Computed properties of Ge3NbO8 (P-4m2)

This crystal was built from Hf3ZrO8 (P-4m2; itself made from HfO2 by substitution) by replacing Zr by Nb, then replacing Hf by Ge.

How was it computed?
PBEsol: plane-wave DFT (VASP), gave the structure
MACE-MPA-0: machine-learned potential, relaxed for itself

Computing times, on virtual CPUs of a shared server
Method | k-points | One run
PBEsol (VASP) | 9×9×3 | 2.9 min on 1 CPU
SCAN (VASP) | 9×9×3 | 7.3 min on 1 CPU
MACE-MPA-0 | n/a | under 1 s on 1 CPU
One run is the wall time to compute the 12-atom cell from scratch, at fixed geometry with those k-points, plus any analysis of its bands, orbitals and charges, which differs between methods.

A machine-learned potential finds that this structure, once disturbed, distorts and gains at least 139 meV per atom.

What does the calculation predict?
Property | Method and value
Formation energy (eV/atom) | PBEsol gives −1.775, MACE-MPA-0 gives −1.819
Volume per atom (Å³) | PBEsol gives 10.14, MACE-MPA-0 gives 10.50

It has no band gap in PBEsol, and the states at the Fermi level are mainly Nb d, O p and Ge s.

What is known of its stability?
At 0 K, MACE-MPA-0 finds it unstable, with imaginary vibration at the zone centre (down to 56i cm⁻¹).

Where are the atoms?
The crystal is tetragonal (P-4m2). Its primitive cell in POSCAR format:
Ge3NbO8
1.0
3.3588 0 0
0 3.3588 0
0 0 10.7836
O Nb Ge
8 1 3
Direct
0 0.5 0.0786
0.5 0 0.1743
0.5 0 0.9214
0 0.5 0.8257
0 0.5 0.5808
0.5 0 0.6655
0.5 0 0.4192
0 0.5 0.3345
0.5 0.5 0.5
0.5 0.5 0
0 0 0.7559
0 0 0.2441